Relaxed structures: Ge3Si3N8

One point defect at a time was put into Ge3Si3N8: N vacancy (site 8 of 8); Si-on-Ge antisite (site 1 of 3). The perfect cell has 28 atoms. Its lattice was held, and the atoms relaxed.

A neutral N vacancy (site 8 of 8) in Ge3Si3N8 (Cc), 28-atom cell, spin-polarized, relaxed in PBE:
27
Lattice="-0.0055 0 5.8178 4.0427 -6.9679 -0.0038 4.0427 6.9679 -0.0038" pbc="T T T"
Si 3.63 -5.044 -0.004
N 5.226 -4.201 0.12
Ge 6.755 -1.169 0.057
Ge 1.655 -0.54 0.071
N 5.137 -0.347 0.209
N 1.642 -2.404 0.289
N 2.737 -4.714 1.454
N 2.627 0.103 1.483
N 2.734 4.681 1.591
Si 5.426 -3.408 1.738
Si 2.381 -3.033 1.791
Ge 4.294 -0.613 1.815
N 4.003 -2.429 2.065
N 4.073 6.785 2.821
Ge 1.685 0.603 2.951
Ge 6.805 1.183 3.034
Si 3.761 5.087 2.957
N 5.178 0.274 3.144
N 1.707 2.471 3.107
N 5.308 4.177 3.146
N 2.58 -0.047 4.408
N 2.846 4.692 4.404
Ge 4.28 0.574 4.708
Si 2.403 3.018 4.654
Si 5.448 3.414 4.786
N 4.031 2.385 5.001
N 3.979 -6.778 5.773

A neutral Si-on-Ge antisite (site 1 of 3) in Ge3Si3N8 (Cc), 28-atom cell, relaxed in PBE:
28
Lattice="-0.0055 0 5.8178 4.0427 -6.9679 -0.0038 4.0427 6.9679 -0.0038" pbc="T T T"
Ge 1.709 -0.636 0.045
N 4.055 -6.869 0.051
Si 3.719 -5.151 0.068
Ge 6.741 -1.158 0.062
N 5.247 -4.217 0.164
N 1.752 -2.509 0.2
N 5.126 -0.317 0.196
N 2.582 0.032 1.51
N 2.839 -4.756 1.57
N 6.758 -2.241 1.599
Si 5.431 -3.398 1.756
Si 2.4 -3.048 1.773
Ge 4.29 -0.597 1.811
N 4.011 -2.41 2.074
N 7.998 -0.054 2.959
Ge 1.647 0.624 2.957
Si 6.731 1.167 2.983
Si 3.712 5.16 2.972
N 5.196 0.366 3.092
N 1.72 2.484 3.112
N 5.259 4.245 3.077
N 2.59 -0.036 4.39
N 2.808 4.715 4.406
N 6.743 2.18 4.469
Si 5.436 3.387 4.649
Ge 4.291 0.62 4.686
Si 2.382 3.031 4.665
N 4.003 2.419 4.966
